Relaxed structures: CuIn3As2Se2

One point defect at a time was put into CuIn3As2Se2: As-on-Cu antisite; As vacancy; Cu-on-As antisite. The perfect cell has 32 atoms. Its lattice was held, and the atoms relaxed.

A neutral As-on-Cu antisite in CuIn3As2Se2 (P-4m2), 32-atom cell, relaxed in r2SCAN (VASP):
{"group": "I-4m2", "cell": {"a": 8.494, "c": 23.566}, "sites": [["As", "2a", 0, 0, 0], ["As", "8i", 0, 0.2489, 0.6856], ["As", "8i", 0, 0.2503, 0.1833], ["Cu", "2b", 0, 0, 0.5], ["Cu", "4f", 0, 0.5, 0.0084], ["In", "2c", 0, 0.5, 0.25], ["In", "2d", 0, 0.5, 0.75], ["In", "4e", 0, 0, 0.2485], ["In", "16j", 0.2459, 0.2475, 0.38], ["Se", "8i", 0, 0.2451, 0.4474], ["Se", "8i", 0, 0.2781, 0.9466]]}

A neutral As-on-Cu antisite in CuIn3As2Se2 (P-4m2), 32-atom cell, relaxed in PBEsol (VASP):
{"group": "I-4m2", "cell": {"a": 8.457, "c": 23.422}, "sites": [["As", "2a", 0, 0, 0], ["As", "8i", 0, 0.2492, 0.6853], ["As", "8i", 0, 0.2503, 0.1833], ["Cu", "2b", 0, 0, 0.5], ["Cu", "4f", 0, 0.5, 0.0085], ["In", "2c", 0, 0.5, 0.25], ["In", "2d", 0, 0.5, 0.75], ["In", "4e", 0, 0, 0.2487], ["In", "16j", 0.2449, 0.248, 0.3803], ["Se", "8i", 0, 0.245, 0.4486], ["Se", "8i", 0, 0.2768, 0.9471]]}

A neutral As-on-Cu antisite in CuIn3As2Se2 (P-4m2), 32-atom cell, relaxed in SG4 (VASP):
{"group": "I-4m2", "cell": {"a": 8.453, "c": 23.363}, "sites": [["As", "2a", 0, 0, 0], ["As", "8i", 0, 0.2494, 0.6852], ["As", "8i", 0, 0.2501, 0.1832], ["Cu", "2b", 0, 0, 0.5], ["Cu", "4f", 0, 0.5, 0.0095], ["In", "2c", 0, 0.5, 0.25], ["In", "2d", 0, 0.5, 0.75], ["In", "4e", 0, 0, 0.2488], ["In", "16j", 0.2457, 0.2481, 0.3806], ["Se", "8i", 0, 0.2444, 0.4485], ["Se", "8i", 0, 0.2774, 0.9477]]}

A neutral As vacancy in CuIn3As2Se2 (P-4m2), 32-atom cell, relaxed in r2SCAN (VASP):
{"group": "Imm2", "cell": {"a": 8.494, "b": 8.494, "c": 23.566}, "sites": [["As", "2a", 0, 0, 0.4334], ["As", "2a", 0, 0, 0.9347], ["As", "2b", 0, 0.5, 0.9346], ["As", "8e", 0.2453, 0.2575, 0.5636], ["Cu", "4c", 0.2467, 0, 0.2534], ["Cu", "4c", 0.247, 0.5, 0.2495], ["In", "4c", 0.2234, 0.5, 0.4906], ["In", "4c", 0.2471, 0, 0.5008], ["In", "4d", 0, 0.2442, 0.128], ["In", "4d", 0, 0.2487, 0.8687], ["In", "4d", 0, 0.2513, 0.6319], ["In", "4d", 0, 0.2767, 0.3773], ["Se", "2a", 0, 0, 0.1983], ["Se", "2a", 0, 0, 0.6985], ["Se", "2b", 0, 0.5, 0.1944], ["Se", "2b", 0, 0.5, 0.7022], ["Se", "8e", 0.2446, 0.2542, 0.3039]]}

A neutral As vacancy in CuIn3As2Se2 (P-4m2), 32-atom cell, relaxed in PBEsol (VASP):
{"group": "Imm2", "cell": {"a": 8.457, "b": 8.457, "c": 23.422}, "sites": [["As", "2a", 0, 0, 0.9345], ["As", "2b", 0, 0.5, 0.4328], ["As", "2b", 0, 0.5, 0.9353], ["As", "8e", 0.2446, 0.2403, 0.5632], ["Cu", "4c", 0.2461, 0.5, 0.2541], ["Cu", "4c", 0.2468, 0, 0.2494], ["In", "4c", 0.2172, 0, 0.4886], ["In", "4c", 0.2465, 0.5, 0.501], ["In", "4d", 0, 0.2196, 0.378], ["In", "4d", 0, 0.2482, 0.6324], ["In", "4d", 0, 0.2523, 0.8684], ["In", "4d", 0, 0.2571, 0.128], ["Se", "2a", 0, 0, 0.195], ["Se", "2a", 0, 0, 0.7043], ["Se", "2b", 0, 0.5, 0.1998], ["Se", "2b", 0, 0.5, 0.6997], ["Se", "8e", 0.2436, 0.2451, 0.303]]}

A neutral As vacancy in CuIn3As2Se2 (P-4m2), 32-atom cell, relaxed in SG4 (VASP):
{"group": "Imm2", "cell": {"a": 8.453, "b": 8.453, "c": 23.363}, "sites": [["As", "2a", 0, 0, 0.4328], ["As", "2a", 0, 0, 0.9356], ["As", "2b", 0, 0.5, 0.9345], ["As", "8e", 0.2441, 0.2608, 0.5629], ["Cu", "4c", 0.2459, 0, 0.2546], ["Cu", "4c", 0.2462, 0.5, 0.2493], ["In", "4c", 0.215, 0.5, 0.4875], ["In", "4c", 0.2464, 0, 0.5012], ["In", "4d", 0, 0.2422, 0.1276], ["In", "4d", 0, 0.2474, 0.8683], ["In", "4d", 0, 0.2521, 0.6326], ["In", "4d", 0, 0.2813, 0.3787], ["Se", "2a", 0, 0, 0.1999], ["Se", "2a", 0, 0, 0.6999], ["Se", "2b", 0, 0.5, 0.1944], ["Se", "2b", 0, 0.5, 0.7049], ["Se", "8e", 0.2427, 0.2553, 0.3032]]}

A neutral Cu-on-As antisite in CuIn3As2Se2 (P-4m2), 32-atom cell, relaxed in r2SCAN (VASP):
32
Lattice="0 8.4943 0 -8.4943 0 0 4.2472 4.2472 11.7829" pbc="T T T"
Cu 0 4.275 0.019
Cu 0 8.467 0.019
Se -6.365 4.253 1.211
Se -2.13 4.253 1.211
Se -6.365 8.488 1.211
Se -2.13 8.488 1.211
In -6.455 2.124 2.821
In -2.039 2.124 2.821
In -6.36 6.371 2.798
In -2.134 6.371 2.798
As -4.247 2.124 4.325
As 0 6.371 4.32
Cu 0 2.124 4.363
As -4.247 6.371 4.358
In 0 4.206 5.819
In 0 8.536 5.819
In -4.247 4.233 5.913
In -4.247 8.508 5.913
As -2.098 4.263 7.443
As 2.098 4.263 7.443
As -2.098 8.478 7.443
As 2.098 8.478 7.443
In -2.146 6.371 9.014
In 2.146 6.371 9.014
In -2.129 10.618 8.962
In 2.129 10.618 8.962
Se -4.247 6.371 10.626
Se 0 6.371 10.573
Se -4.247 10.618 10.551
Se 0 10.618 10.568
Cu 0 4.243 11.768
Cu 0 8.498 11.768

A neutral Cu-on-As antisite in CuIn3As2Se2 (P-4m2), 32-atom cell, relaxed in PBEsol (VASP):
32
Lattice="0 8.4573 0 -8.4573 0 0 4.2286 4.2286 11.7111" pbc="T T T"
Cu 0 4.255 0.011
Cu 0 8.431 0.011
Se -6.341 4.233 1.176
Se -2.116 4.233 1.176
Se -6.341 8.453 1.176
Se -2.116 8.453 1.176
In -6.433 2.114 2.789
In -2.024 2.114 2.789
In -6.33 6.343 2.767
In -2.127 6.343 2.767
As -4.229 2.114 4.289
Cu 0 2.114 4.335
As -4.229 6.343 4.329
As 0 6.343 4.286
In 0 4.187 5.779
In 0 8.499 5.779
In -4.229 4.212 5.879
In -4.229 8.474 5.879
As -2.085 4.244 7.401
As 2.085 4.244 7.401
As -2.085 8.441 7.401
As 2.085 8.441 7.401
In -2.117 10.572 8.922
In 2.117 10.572 8.922
In -2.136 6.343 8.973
In 2.136 6.343 8.973
Se 0 6.343 10.538
Se -4.229 10.572 10.513
Se 0 10.572 10.541
Se -4.229 6.343 10.589
Cu 0 4.228 11.704
Cu 0 8.458 11.704

A neutral Cu-on-As antisite in CuIn3As2Se2 (P-4m2), 32-atom cell, relaxed in SG4 (VASP):
32
Lattice="0 8.4528 0 -8.4528 0 0 4.2264 4.2264 11.6813" pbc="T T T"
Cu 0 4.256 0.013
Cu 0 8.423 0.013
Se -6.337 4.23 1.17
Se -2.116 4.23 1.17
Se -6.337 8.449 1.17
Se -2.116 8.449 1.17
In -6.432 2.113 2.779
In -2.02 2.113 2.779
In -6.323 6.34 2.756
In -2.13 6.34 2.756
As -4.226 2.113 4.273
Cu 0 2.113 4.333
As -4.226 6.34 4.32
As 0 6.34 4.266
In 0 4.195 5.767
In 0 8.484 5.767
In -4.226 4.206 5.863
In -4.226 8.473 5.863
As -2.084 4.244 7.383
As 2.084 4.244 7.383
As -2.084 8.436 7.383
As 2.084 8.436 7.383
In -2.115 10.566 8.899
In 2.115 10.566 8.899
In -2.138 6.34 8.955
In 2.138 6.34 8.955
Se 0 6.34 10.512
Se -4.226 10.566 10.486
Se 0 10.566 10.517
Se -4.226 6.34 10.571
Cu 0 4.226 11.672
Cu 0 8.453 11.672
